Pt2Si3 (P-3m1)

This crystal was modelled from Pt2Al3 (P-3m1) by replacing Al by Si.

Method
Structure relaxed by PBEsol in the program VASP. Relaxed separately: the machine-learned potential PET-OMAD-S and PBE (ABINIT).

Computing times, on virtual CPUs of a shared server
Method | k-points | One run
PBEsol (VASP) | 10×10×7 | not given
PBE (ABINIT) | 10×10×7 | 2 min on 8 CPUs
PET-OMAD-S | n/a | under 1 s on 1 CPU
One run is the wall time to compute the 5-atom cell from scratch, at fixed geometry with those k-points, plus any analysis of its bands, orbitals and charges, which differs between methods.

A machine-learned potential finds that this structure, once disturbed, distorts and gains at least 145 meV per atom. The density of states is a broadened average over interpolated bands, and can be 20% or more from the value at the Fermi level itself.

Structure
The crystal is trigonal, P-3m1 (No. 164), with a = 3.969 Å, c = 5.792 Å. Its sites are Si 1a (0, 0, 0), 2d (2/3, 1/3, 0.362); Pt 2d (1/3, 2/3, 0.218).

Stability
At 0 K, PBEsol finds a vibration that is very soft or unstable.

Properties
Property | Method and value
Formation energy (eV/atom) | PBEsol gives −0.396, PET-OMAD-S gives −0.383, PBE gives −0.331
Volume per atom (Å³) | PBEsol gives 15.80, PET-OMAD-S gives 15.77, PBE gives 16.30
Density of states at E_F (states/eV per atom) | PBEsol gives 0.43, PBE gives 0.45
Highest phonon at Γ (cm⁻¹) | PBEsol gives 320, PET-OMAD-S gives 332

It has no band gap in PBEsol, and the states at the Fermi level are mainly Pt d and Si p.

Experiment
A sample of this composition has been made, with a cell that fits P63/mmc (Tsaur, 1980).